Relaxed structures: TaNbP2

The Nb and Ta atoms of TaNbP2 were arranged in different patterns on the sites that they share. All patterns used one cell of 12 atoms with 6 of these sites, and the atoms and the lattice relaxed.

TaNbP2 (Imm2), Imm2 order with 33% unlike pairs, relaxed in LDA (SIESTA):
{"group": "Imm2", "cell": {"a": 3.296, "b": 3.3, "c": 33.72}, "sites": [["Nb", "2a", 0, 0, 0.7498], ["Nb", "2b", 0, 0.5, 0.5001], ["Nb", "2b", 0, 0.5, 0.8335], ["P", "2a", 0, 0, 0.2774], ["P", "2a", 0, 0, 0.6106], ["P", "2a", 0, 0, 0.944], ["P", "2b", 0, 0.5, 0.0276], ["P", "2b", 0, 0.5, 0.361], ["P", "2b", 0, 0.5, 0.6938], ["Ta", "2a", 0, 0, 0.0832], ["Ta", "2a", 0, 0, 0.4166], ["Ta", "2b", 0, 0.5, 0.1663]]}

TaNbP2 (Imm2), Imm2 order with 50% unlike pairs, relaxed in LDA (SIESTA):
{"group": "Imm2", "cell": {"a": 3.292, "b": 3.303, "c": 11.241}, "sites": [["Nb", "2a", 0, 0, 0.5002], ["P", "2a", 0, 0, 0.9173], ["P", "2b", 0, 0.5, 0.1682], ["Ta", "2b", 0, 0.5, 0.7505]]}

TaNbP2 (Imm2), Imm2 order with 17% unlike pairs, relaxed in LDA (SIESTA):
{"group": "Imm2", "cell": {"a": 3.296, "b": 3.3, "c": 33.729}, "sites": [["Nb", "2a", 0, 0, 0.1666], ["Nb", "2b", 0, 0.5, 0.083], ["Nb", "2b", 0, 0.5, 0.7503], ["P", "2a", 0, 0, 0.3063], ["P", "2a", 0, 0, 0.639], ["P", "2a", 0, 0, 0.9726], ["P", "2b", 0, 0.5, 0.2226], ["P", "2b", 0, 0.5, 0.5555], ["P", "2b", 0, 0.5, 0.8895], ["Ta", "2a", 0, 0, 0.5], ["Ta", "2a", 0, 0, 0.8339], ["Ta", "2b", 0, 0.5, 0.417]]}
